Sc3Ga2Al3N8 (P3m1)

Sc3Ga2Al3N8 was modelled from In3Ga2Al3N8 (P3m1; itself made from AlN by substitution) by replacing In by Sc.

How was it computed?
PBE: plane-wave DFT (Quantum ESPRESSO), gave the structure
PET-MAD-S 1.6: machine-learned potential, relaxed for itself
r2SCAN: meta-GGA DFT (VASP), relaxed for itself

Computing times, on virtual CPUs of a shared server
Method | k-points | One run
PBE (Quantum ESPRESSO) | 10×10×1 | 2.8 min on 6 CPUs
r2SCAN (VASP) | 10×10×1 | not given
PET-MAD-S 1.6 | n/a | under 1 s on 1 CPU
One run is the wall time to compute the 16-atom cell from scratch, at fixed geometry with those k-points, plus any analysis of its bands, orbitals and charges, which differs between methods.

Where are the atoms?
The crystal is trigonal (P3m1). Its primitive cell in fractional coordinates:
a, b, c = 3.291, 3.291, 21.121 Å; α, β, γ = 90°, 90°, 120°
N 0.3333 0.6667 0.2187
N 0.6667 0.3333 0.1031
N 0.3333 0.6667 0.4768
N 0.6667 0.3333 0.3409
N 0.3333 0.6667 0.7075
N 0.6667 0.3333 0.5932
N 0.3333 0.6667 0.9795
N 0.6667 0.3333 0.842
Al 0.3333 0.6667 0.1278
Al 0.6667 0.3333 0.5028
Al 0.3333 0.6667 0.6178
Ga 0.6667 0.3333 0.2475
Ga 0.6667 0.3333 0.0086
Sc 0.3333 0.6667 0.3749
Sc 0.6667 0.3333 0.7412
Sc 0.3333 0.6667 0.8776

What does the calculation predict?
Method | Band gap (eV) | Formation energy (eV/atom) | Volume per atom (Å³) | Bulk modulus (GPa)
PBE | 2.62 | −1.188 | 12.38 | n/a
PET-MAD-S 1.6 | n/a | −1.435 | 12.11 | 173
r2SCAN | 3.18 | −1.434 | 12.16 | n/a

In PBE the gap is direct; the valence edge is mainly N p; the conduction edge is mainly N s and Ga s.

What is known of its stability?
At 0 K, PET-MAD-S 1.6 finds no imaginary vibration in a supercell of 64 atoms.